Relaxed structures: WMo2N3

A uniaxial stress strained WMo2N3 along [1-100]. Positive strain is tensile. The atoms and the rest of the lattice relaxed, so that the only stress is the imposed one.

WMo2N3 (P-3m1), -1% uniaxial strain along [1-100], relaxed in PBEsol (VASP):
{"group": "C2/m", "cell": {"a": 4.852, "b": 2.838, "c": 17.091, "beta": 90.03}, "sites": [["Mo", "2a", 0, 0, 0], ["Mo", "2c", 0, 0, 0.5], ["Mo", "4i", 0.0002, 0, 0.1654], ["N", "4i", 0.1647, 0.5, 0.7502], ["N", "4i", 0.165, 0.5, 0.4162], ["N", "4i", 0.1651, 0.5, 0.0831], ["W", "4i", 0.0001, 0, 0.3328]]}

WMo2N3 (P-3m1), -2% uniaxial strain along [1-100], relaxed in PBEsol (VASP):
{"group": "C2/m", "cell": {"a": 4.803, "b": 2.847, "c": 17.123, "beta": 90.05}, "sites": [["Mo", "2a", 0, 0, 0], ["Mo", "2c", 0, 0, 0.5], ["Mo", "4i", 0.0004, 0, 0.1654], ["N", "4i", 0.1627, 0.5, 0.7502], ["N", "4i", 0.1632, 0.5, 0.4162], ["N", "4i", 0.1636, 0.5, 0.0831], ["W", "4i", 0.0001, 0, 0.3328]]}

WMo2N3 (P-3m1), -3% uniaxial strain along [1-100], relaxed in PBEsol (VASP):
{"group": "C2/m", "cell": {"a": 4.754, "b": 2.856, "c": 17.152, "beta": 90.07}, "sites": [["Mo", "2a", 0, 0, 0], ["Mo", "2c", 0, 0, 0.5], ["Mo", "4i", 0.0006, 0, 0.1654], ["N", "4i", 0.1606, 0.5, 0.7503], ["N", "4i", 0.1613, 0.5, 0.4163], ["N", "4i", 0.1618, 0.5, 0.0831], ["W", "4i", 0.0003, 0, 0.3328]]}

WMo2N3 (P-3m1), -3% uniaxial strain along [1-100], other dimensions held, relaxed in PBEsol (VASP):
{"group": "C2/m", "cell": {"a": 4.754, "b": 2.83, "c": 17.055, "beta": 90.0}, "sites": [["Mo", "2a", 0, 0, 0], ["Mo", "2c", 0, 0, 0.5], ["Mo", "4i", 0.0004, 0, 0.8346], ["N", "4i", 0.1619, 0.5, 0.2496], ["N", "4i", 0.1625, 0.5, 0.5837], ["N", "4i", 0.1629, 0.5, 0.917], ["W", "4i", 0.0002, 0, 0.6672]]}
